Relaxed structures: Ti2TaIr

The crystal structure of Ti2TaIr was changed from Ama2 to P4/mmm or P42/mmc. The composition was held, and the atoms and the lattice relaxed within each structure's symmetry.

Ti2TaIr (Ama2), relaxed in PBEsol (VASP):
{"group": "Ama2", "cell": {"a": 4.985, "b": 7.1, "c": 7.079}, "sites": [["Ir", "4b", 0.25, 0.247, 0.7476], ["Ta", "4b", 0.25, 0.3733, 0.1204], ["Ti", "4a", 0, 0, 0.9999], ["Ti", "4b", 0.25, 0.1235, 0.3713]]}

Ti2TaIr (Ama2), relaxed in BEEF-vdW (VASP):
{"group": "Ama2", "cell": {"a": 5.046, "b": 7.189, "c": 7.166}, "sites": [["Ir", "4b", 0.25, 0.2472, 0.7477], ["Ta", "4b", 0.25, 0.3734, 0.1203], ["Ti", "4a", 0, 0, 0.9998], ["Ti", "4b", 0.25, 0.1236, 0.3713]]}

Ti2TaIr (P4/mmm), relaxed in PBEsol (VASP):
{"group": "P4/mmm", "cell": {"a": 3.084, "c": 6.565}, "sites": [["Ir", "1d", 0.5, 0.5, 0.5], ["Ta", "1c", 0.5, 0.5, 0], ["Ti", "2g", 0, 0, 0.263]]}

Ti2TaIr (P4/mmm), relaxed in BEEF-vdW (VASP):
{"group": "P4/mmm", "cell": {"a": 3.121, "c": 6.67}, "sites": [["Ir", "1d", 0.5, 0.5, 0.5], ["Ta", "1c", 0.5, 0.5, 0], ["Ti", "2g", 0, 0, 0.2637]]}

Ti2TaIr (P42/mmc), relaxed in PBEsol (VASP):
{"group": "P4_2/mmc", "cell": {"a": 4.969, "c": 5.096}, "sites": [["Ir", "2c", 0, 0.5, 0], ["Ta", "2f", 0.5, 0.5, 0.25], ["Ti", "4j", 0, 0.2506, 0.5]]}

Ti2TaIr (P42/mmc), relaxed in BEEF-vdW (VASP):
{"group": "P4_2/mmc", "cell": {"a": 5.031, "c": 5.157}, "sites": [["Ir", "2c", 0, 0.5, 0], ["Ta", "2f", 0.5, 0.5, 0.25], ["Ti", "4j", 0, 0.2509, 0.5]]}
